Relaxed structures: CaMoO4

In CaMoO4, one Ca atom in 4 was replaced by Ti or W. All runs used one cell of 24 atoms, in which the atoms and the lattice relaxed.

CaMoO4 (I41/a), relaxed in optPBE-vdW (VASP):
{"group": "I4_1/a", "origin": 2, "cell": {"a": 5.279, "c": 11.554}, "sites": [["Ca", "4a", 0, 0.25, 0.125], ["Mo", "4b", 0, 0.25, 0.625], ["O", "16f", 0.1482, 0.0058, 0.7092]]}

Ti substituting for Ca in CaMoO4 (I41/a), 1 in 4, spin-polarized, relaxed in r2SCAN (VASP):
24
Lattice="-2.565 -2.5734 -5.5367 2.565 2.5734 -5.5367 5.1537 -5.1775 0" pbc="T T T"
O 3.799 -4.355 -9.287
O 1.243 -0.895 -9.175
Mo 2.583 -5.17 -8.279
Ca 5.148 -2.596 -8.298
O 3.461 -6.512 -7.442
O 1.705 -3.827 -7.442
O 3.42 -1.209 -7.306
O 1.722 1.194 -7.306
O 0.754 -1.358 -6.555
O 4.302 -3.997 -6.495
Mo 0.041 -0.049 -5.551
Ca 2.568 -2.575 -5.536
Ca 2.574 2.56 -5.536
O 3.814 -0.723 -4.555
O 1.328 0.708 -4.555
O 3.974 -6.056 -4.545
O 1.191 -4.284 -4.545
O 3.932 -3.411 -3.751
O 1.334 -1.693 -3.638
Mo 0.006 -2.581 -2.784
Ti 2.571 -0.008 -2.772
O 3.429 -3.769 -0.958
O 1.823 -1.231 -1.018
Mo 2.536 -2.54 -0.014

Ti substituting for Ca in CaMoO4 (I41/a), 1 in 4, spin-polarized, relaxed in optPBE-vdW (VASP):
24
Lattice="-2.5818 -2.59 -5.6089 2.5818 2.59 -5.6089 5.1839 -5.2076 0" pbc="T T T"
O 3.828 -4.387 -9.409
O 1.23 -0.903 -9.268
Mo 2.597 -5.201 -8.39
Ti 0.005 -2.597 -8.397
Ca 5.179 -2.611 -8.409
O 3.485 -6.577 -7.566
O 1.709 -3.825 -7.566
O 3.434 -1.225 -7.402
O 1.74 1.211 -7.402
O 4.324 -4.018 -6.579
O 0.745 -1.38 -6.631
Ca 2.582 -2.587 -5.607
Mo 0.037 -0.049 -5.623
Ca 2.592 2.573 -5.607
O 3.986 -6.089 -4.611
O 1.209 -4.312 -4.611
O 3.829 -0.715 -4.627
O 1.345 0.701 -4.627
O 3.948 -3.424 -3.8
O 1.362 -1.701 -3.659
Mo 0.005 -2.597 -2.817
O 3.451 -3.793 -0.97
O 1.847 -1.223 -1.022
Mo 2.555 -2.554 -0.014

W substituting for Ca in CaMoO4 (I41/a), 1 in 4, spin-polarized, relaxed in r2SCAN (VASP):
24
Lattice="-2.4712 -2.5323 -5.4262 2.4712 2.5323 -5.4262 5.1118 -5.2403 0" pbc="T T T"
O 3.714 -4.36 -9.149
O 1.02 -0.945 -8.9
W 0.042 -2.576 -8.137
Mo 2.598 -5.196 -8.013
O 3.598 -6.684 -7.388
O 1.599 -3.709 -7.388
O 3.526 -1.137 -7.051
O 1.501 1.049 -7.051
O 0.799 -1.487 -6.456
O 4.055 -4.191 -6.433
Mo 0.092 -0.048 -5.542
Ca 7.563 -2.709 -5.412
Ca 2.576 -2.619 -5.412
O 4.134 -6.22 -4.4
O 1.063 -4.173 -4.4
O 3.666 -0.704 -4.418
O 1.361 0.616 -4.418
O 3.953 -3.501 -3.723
O 1.535 -1.676 -3.474
Ca 2.598 -5.196 -2.74
Mo 0.042 -2.576 -2.742
O 3.613 -3.669 -1.007
O 1.757 -1.133 -1.03
Mo 2.464 -2.572 -0.116

W substituting for Ca in CaMoO4 (I41/a), 1 in 4, spin-polarized, relaxed in optPBE-vdW (VASP):
24
Lattice="-2.4638 -2.553 -5.5168 2.4638 2.553 -5.5168 5.1492 -5.3347 0" pbc="T T T"
O 3.783 -4.498 -9.245
O 1.058 -0.973 -9.055
Mo 2.519 -0.057 -8.259
Mo 2.63 -5.278 -8.106
O 3.654 -6.811 -7.543
O 1.606 -3.744 -7.543
O 3.562 -1.192 -7.184
O 1.476 1.078 -7.184
O 0.824 -1.498 -6.565
O 4.046 -4.263 -6.514
Mo 0.083 -0.061 -5.654
Ca 2.591 -2.651 -5.498
Ca 2.448 2.537 -5.498
O 4.118 -6.273 -4.508
O 1.141 -4.282 -4.508
O 3.699 -0.729 -4.518
O 1.34 0.615 -4.518
O 3.941 -3.504 -3.728
O 1.517 -1.694 -3.538
Ca 2.63 -5.278 -2.782
W 2.519 -0.057 -2.758
O 3.677 -3.739 -0.997
O 1.75 -1.169 -1.048
Mo 2.491 -2.606 -0.138
